Relaxed structures: MoReS2Se2

In MoReS2Se2, every Mo atom was replaced by Sn or W. Each began in the structure of MoReS2Se2, and the atoms and the lattice relaxed within its symmetry.

SnReS2Se2 (P3m1), unstable to distortion according to a learned potential, relaxed in PBE+D3(BJ) (GPAW):
{"group": "P3m1", "cell": {"a": 3.474, "c": 23.777}, "sites": [["Re", "1a", 0, 0, 0.6355], ["Re", "1c", "2/3", "1/3", 0.8733], ["S", "1a", 0, 0, 0.8151], ["S", "1a", 0, 0, 0.9318], ["S", "1c", "2/3", "1/3", 0.0485], ["S", "1c", "2/3", "1/3", 0.6926], ["Se", "1a", 0, 0, 0.2976], ["Se", "1a", 0, 0, 0.4508], ["Se", "1c", "2/3", "1/3", 0.1941], ["Se", "1c", "2/3", "1/3", 0.5695], ["Sn", "1a", 0, 0, 0.1164], ["Sn", "1c", "2/3", "1/3", 0.3748]]}

WReS2Se2 (P3m1), spin-polarized, unstable to distortion according to a learned potential, relaxed in PBE+D3(BJ) (GPAW):
{"group": "P3m1", "cell": {"a": 3.224, "c": 24.604}, "sites": [["Re", "1a", 0, 0, 0.638], ["Re", "1c", "2/3", "1/3", 0.8742], ["S", "1a", 0, 0, 0.813], ["S", "1a", 0, 0, 0.9347], ["S", "1c", "2/3", "1/3", 0.0514], ["S", "1c", "2/3", "1/3", 0.6977], ["Se", "1a", 0, 0, 0.3063], ["Se", "1a", 0, 0, 0.4451], ["Se", "1c", "2/3", "1/3", 0.1837], ["Se", "1c", "2/3", "1/3", 0.5662], ["W", "1a", 0, 0, 0.1139], ["W", "1c", "2/3", "1/3", 0.3756]]}
